Relaxed structures: HgO

In HgO, one Hg atom in 12 was replaced by Co, Ge or Pb. All runs used one cell of 24 atoms, in which the atoms and the lattice relaxed.

Co substituting for Hg in HgO (P3221), 1 in 12, spin-polarized, relaxed in r2SCAN+rVV10:
24
Lattice="3.5859 -6.0236 0.1356 3.5859 6.0236 -0.1356 0 -0.1885 8.6416" pbc="T T T"
Hg 4.937 2.296 0.002
O 3.707 -3.058 1.433
O 1.986 -0.031 1.44
O 5.589 -0.031 1.44
O 3.707 2.995 1.447
Hg 4.937 -2.358 2.879
Hg 3.22 0.711 2.884
Hg 1.278 -2.184 3.047
Hg 3.189 -5.373 3.099
O 6.163 -1.69 4.348
O 4.479 1.382 4.338
O 2.371 -1.411 4.615
O 4.306 -4.787 4.675
Hg 2.662 2.831 5.656
Co 1.247 -0.126 5.761
Hg 4.616 -0.126 5.761
Hg 2.662 -3.083 5.866
O 4.306 4.536 6.847
O 2.371 1.16 6.907
O 4.479 -1.634 7.184
O 6.163 1.439 7.174
Hg 3.189 5.121 8.423
Hg 1.278 1.933 8.475
Hg 3.22 -0.963 8.639

Co substituting for Hg in HgO (P3221), 1 in 12, spin-polarized, relaxed in rVV10:
24
Lattice="3.6783 -6.1366 0.1162 3.6783 6.1366 -0.1162 0 -0.1612 8.7743" pbc="T T T"
Hg 5.051 2.331 0.018
O 3.79 -3.144 1.456
O 2.046 -0.027 1.462
O 5.717 -0.027 1.462
O 3.79 3.09 1.469
Hg 5.051 -2.384 2.906
Hg 3.315 0.777 2.918
Hg 3.246 -5.448 3.138
Hg 1.293 -2.149 3.082
O 6.3 -1.689 4.402
O 4.609 1.469 4.406
O 2.421 -1.348 4.697
O 4.404 -4.894 4.773
Co 1.283 -0.107 5.85
Hg 4.786 -0.107 5.85
Hg 2.794 2.892 5.763
Hg 2.794 -3.107 5.936
O 4.404 4.679 6.926
O 2.421 1.134 7.002
O 4.609 -1.684 7.293
O 6.3 1.474 7.297
Hg 1.293 1.935 8.617
Hg 3.246 5.233 8.561
Hg 3.315 -0.992 8.781

Ge substituting for Hg in HgO (P3221), 1 in 12, relaxed in r2SCAN+rVV10:
24
Lattice="3.6325 -5.9923 -0.0094 3.6325 5.9923 0.0094 0 0.0132 8.5598" pbc="T T T"
Hg 3.293 -0.908 0.051
Hg 4.914 2.292 0.052
O 2.022 0.002 1.427
O 5.483 0.002 1.427
O 3.657 3.179 1.393
O 3.657 -3.175 1.46
Hg 4.914 -2.288 2.801
Hg 3.293 0.912 2.802
Hg 6.714 0.746 2.95
Hg 1.195 -1.927 2.951
O 6.162 -1.527 4.214
O 4.589 1.645 4.252
O 2.385 -1.04 4.612
O 4.256 -4.788 4.653
Hg 3.126 -2.91 5.707
Ge 1.412 0.009 5.707
Hg 4.946 0.009 5.707
Hg 3.126 2.928 5.706
O 2.385 1.058 6.801
O 4.256 4.805 6.76
O 4.589 -1.627 7.161
O 6.162 1.544 7.2
Hg 6.714 -0.729 8.463
Hg 1.195 1.944 8.463

Ge substituting for Hg in HgO (P3221), 1 in 12, relaxed in rVV10:
24
Lattice="3.7611 -6.0813 -0.0351 3.7611 6.0813 0.0351 0 0.0498 8.7101" pbc="T T T"
Hg 3.427 -0.926 0.049
Hg 5.114 2.33 0.062
O 3.818 3.241 1.411
O 3.818 -3.225 1.492
O 2.132 0.008 1.452
O 5.682 0.008 1.452
Hg 5.114 -2.314 2.841
Hg 3.427 0.943 2.855
Hg 1.23 -1.908 2.975
Hg 6.933 0.792 3.008
O 6.389 -1.526 4.272
O 4.749 1.693 4.336
O 4.4 -4.813 4.713
O 2.444 -1.027 4.683
Hg 3.215 -2.927 5.791
Ge 1.437 0.033 5.807
Hg 5.101 0.033 5.807
Hg 3.215 2.993 5.823
O 2.444 1.093 6.931
O 4.4 4.879 6.9
O 4.749 -1.626 7.278
O 6.389 1.593 7.342
Hg 6.933 -0.725 8.605
Hg 1.23 1.974 8.639

Pb substituting for Hg in HgO (P3221), 1 in 12, relaxed in r2SCAN+rVV10:
24
Lattice="3.5732 -6.1796 0.1969 3.5732 6.1796 -0.1969 0 -0.2748 8.7621" pbc="T T T"
Hg 3.144 5.225 -0.082
O 3.767 2.902 1.37
O 1.919 -0.046 1.46
O 5.489 -0.046 1.46
O 3.767 -2.994 1.551
Hg 3.139 0.692 2.921
Hg 3.144 -5.316 3.003
Hg 1.354 -2.419 3
Hg 4.999 -2.333 3.062
O 4.363 -4.546 4.405
O 4.369 1.317 4.431
O 2.696 4.442 4.374
O 2.426 -1.655 4.567
Pb 0.851 -0.183 5.841
Hg 4.444 -0.183 5.841
Hg 2.696 2.897 5.785
Hg 2.696 -3.263 5.898
O 2.426 1.288 7.116
O 2.696 -4.809 7.309
O 4.369 -1.683 7.252
O 4.363 4.18 7.278
Hg 4.999 1.966 8.621
Hg 1.354 2.052 8.683
Hg 3.139 -1.059 8.762

Pb substituting for Hg in HgO (P3221), 1 in 12, relaxed in rVV10:
24
Lattice="3.6638 -6.3021 0.2061 3.6638 6.3021 -0.2061 0 -0.2885 8.9122" pbc="T T T"
Hg 3.216 5.315 -0.09
O 3.872 2.967 1.392
O 1.973 -0.048 1.485
O 5.631 -0.048 1.485
O 3.872 -3.063 1.579
Hg 3.22 0.721 2.968
Hg 3.216 -5.411 3.061
Hg 1.388 -2.44 3.054
Hg 5.131 -2.371 3.112
O 2.764 4.538 4.447
O 4.45 -4.644 4.508
O 4.475 1.356 4.51
O 2.474 -1.658 4.66
Pb 0.873 -0.192 5.941
Hg 4.572 -0.192 5.941
Hg 2.789 2.94 5.882
Hg 2.789 -3.324 6.001
O 2.474 1.273 7.223
O 2.764 -4.923 7.436
O 4.475 -1.741 7.373
O 4.45 4.259 7.375
Hg 5.131 1.987 8.771
Hg 1.388 2.056 8.828
Hg 3.22 -1.105 8.915
